Tetragonal LiZrBi from first principles

LiZrBi was derived from ScZrBi (P4/nmm) by replacing Sc by Li.

How was it computed?
Structure relaxed by PBEsol in a DFT program. Relaxed separately: the hybrid HSE06, the machine-learned potential MACE-MPA-0 and r2SCAN.

Computing times, on virtual CPUs of a shared Intel Xeon server
Method | k-points | One run
PBEsol | 9×9×5 | 96 s on 1 CPU
r2SCAN | 9×9×5 | 58 s on 1 CPU
HSEsol | 7×7×4 | 2.5 min on 2 CPUs
HSE06 | 7×7×4 | 82 s on 4 CPUs
MACE-MPA-0 | n/a | under 1 s on 1 CPU
One run is the wall time to compute the 6-atom cell from scratch, at fixed geometry with those k-points, plus any analysis of its bands, orbitals and charges, which differs between methods.

HSE06 tends to make a metal's bands too wide and its moments too large, so a GGA is often nearer to measurement. The density of states is a broadened average over interpolated bands, and can be 20% or more from the value at the Fermi level itself.

Where are the atoms?
The crystal is tetragonal (P4/nmm). Its primitive cell in POSCAR format:
LiZrBi
1.0
4.3212 0 0
0 4.3212 0
0 0 7.5589
Li Zr Bi
2 2 2
Direct
0.5 0 0.3311
0 0.5 0.6689
0 0 0
0.5 0.5 0
0.5 0 0.7183
0 0.5 0.2817

What does the calculation predict?
Property | PBEsol | HSE06 | MACE-MPA-0 | r2SCAN
Formation energy (eV/atom) | −0.339 | −0.391 | −0.376 | −0.398
Volume per atom (Å³) | 23.52 | 24.73 | 24.50 | 24.96
Bulk modulus (GPa) | n/a | 38 | 30 | 36
Density of states at E_F (states/eV per atom) | 0.97 | 0.58 | n/a | 0.74
Shear modulus (GPa) | n/a | 13 | 16 | 12
Debye temperature from elasticity (K) | n/a | 156 | 172 | 152
Highest phonon at Γ (cm⁻¹) | 298 | 290 | 268 | 286

It has no band gap in PBEsol, and the states at the Fermi level are mainly Zr d. It has none in HSEsol or HSE06 either.

What is known of its stability?
At 0 K, PBEsol finds almost no stiffness against one strain, though r2SCAN finds no imaginary vibration at the zone centre.